Relaxed structures: HfWCN

In HfWCN, every W atom was replaced by V, Nb or Mo. Each began in the structure of HfWCN, and the atoms and the lattice relaxed within its symmetry.

HfWCN (R3m), unstable to distortion according to a learned potential, relaxed in r2SCAN (VASP):
{"group": "R3m", "cell": {"a": 3.153, "c": 15.441}, "sites": [["C", "3a", 0, 0, 0.9968], ["Hf", "3a", 0, 0, 0.7466], ["N", "3a", 0, 0, 0.5001], ["W", "3a", 0, 0, 0.2565]]}

HfVCN (R3m), unstable to distortion according to a learned potential, relaxed in r2SCAN (VASP):
{"group": "R3m", "cell": {"a": 3.096, "c": 15.039}, "sites": [["C", "3a", 0, 0, 0.9936], ["Hf", "3a", 0, 0, 0.7492], ["N", "3a", 0, 0, 0.5039], ["V", "3a", 0, 0, 0.2532]]}

HfNbCN (R3m), relaxed in r2SCAN (VASP):
{"group": "R3m", "cell": {"a": 3.182, "c": 15.706}, "sites": [["C", "3a", 0, 0, 0.9992], ["Hf", "3a", 0, 0, 0.748], ["N", "3a", 0, 0, 0.4996], ["Nb", "3a", 0, 0, 0.2532]]}

HfMoCN (R3m), unstable to distortion according to a learned potential, relaxed in r2SCAN (VASP):
{"group": "R3m", "cell": {"a": 3.151, "c": 15.478}, "sites": [["C", "3a", 0, 0, 0.9976], ["Hf", "3a", 0, 0, 0.7484], ["Mo", "3a", 0, 0, 0.2559], ["N", "3a", 0, 0, 0.4981]]}

HfNbCN (R3m), held on the lattice of HfWCN, relaxed in r2SCAN (VASP):
{"group": "R3m", "cell": {"a": 3.153, "c": 15.441}, "sites": [["C", "3a", 0, 0, 0.0009], ["Hf", "3a", 0, 0, 0.2517], ["N", "3a", 0, 0, 0.5002], ["Nb", "3a", 0, 0, 0.7472]]}

HfNbCN (R3m), held on the lattice of HfWCN, relaxed in PBEsol (VASP):
{"group": "R3m", "cell": {"a": 3.138, "c": 15.329}, "sites": [["C", "3a", 0, 0, 0.9986], ["Hf", "3a", 0, 0, 0.7488], ["N", "3a", 0, 0, 0.5005], ["Nb", "3a", 0, 0, 0.2521]]}
